Relaxed structures: Nb2C

Films of Nb2C with (100) faces were cut to different thicknesses. Each has the bulk's composition, and bare surfaces. The in-plane lattice was held at the bulk's, and all atoms relaxed.

The (100) surface of Nb2C (Pnma), 5.4 Å film, relaxed in PBEsol (GPAW):
6
Lattice="3.0683 0 0 0 4.9413 0 0 0 17.4313" pbc="T T F"
Nb 0.767 1.133 6.712
C 2.301 2.402 7.311
Nb 0.767 3.678 8.14
Nb 2.301 1.263 9.292
C 0.767 2.539 10.12
Nb 2.301 3.808 10.719

The (100) surface of Nb2C (Pnma), 10.9 Å film, relaxed in PBEsol (GPAW):
12
Lattice="3.0683 0 0 0 4.9413 0 0 0 22.8629" pbc="T T F"
Nb 0.767 1.139 6.711
C 2.301 2.417 7.284
Nb 0.767 3.641 8.173
Nb 2.301 1.262 9.242
C 0.767 2.553 10.068
Nb 2.301 3.812 10.92
Nb 0.767 1.341 11.943
C 2.301 0.082 12.795
Nb 0.767 3.733 13.621
Nb 2.301 1.171 14.69
C 0.767 4.888 15.579
Nb 2.301 3.609 16.152

The (100) surface of Nb2C (Pnma), 16.3 Å film, relaxed in PBEsol (GPAW):
18
Lattice="3.0683 0 0 0 4.9413 0 0 0 28.2945" pbc="T T F"
Nb 0.767 1.099 6.719
C 2.301 2.378 7.284
Nb 0.767 3.6 8.182
Nb 2.301 1.211 9.246
C 0.767 2.513 10.069
Nb 2.301 3.773 10.923
Nb 0.767 1.302 11.934
C 2.301 0.042 12.792
Nb 0.767 3.731 13.655
Nb 2.301 1.21 14.64
C 0.767 4.9 15.503
Nb 2.301 3.639 16.361
Nb 0.767 1.169 17.372
C 2.301 2.428 18.226
Nb 0.767 3.73 19.049
Nb 2.301 1.342 20.113
C 0.767 2.563 21.011
Nb 2.301 3.842 21.576

The (100) surface of Nb2C (Pnma), 21.7 Å film, relaxed in PBEsol (GPAW):
24
Lattice="3.0683 0 0 0 4.9413 0 0 0 33.7261" pbc="T T F"
Nb 0.767 1.123 6.72
C 2.301 2.402 7.285
Nb 0.767 3.623 8.184
Nb 2.301 1.234 9.245
C 0.767 2.534 10.07
Nb 2.301 3.794 10.925
Nb 0.767 1.322 11.938
C 2.301 0.061 12.793
Nb 0.767 3.749 13.658
Nb 2.301 1.232 14.642
C 0.767 4.918 15.503
Nb 2.301 3.658 16.364
Nb 0.767 1.187 17.363
C 2.301 2.447 18.223
Nb 0.767 3.702 19.084
Nb 2.301 1.278 20.068
C 0.767 2.531 20.933
Nb 2.301 3.793 21.788
Nb 0.767 1.324 22.801
C 2.301 0.063 23.656
Nb 0.767 3.704 24.481
Nb 2.301 1.152 25.542
C 0.767 4.872 26.441
Nb 2.301 3.594 27.007
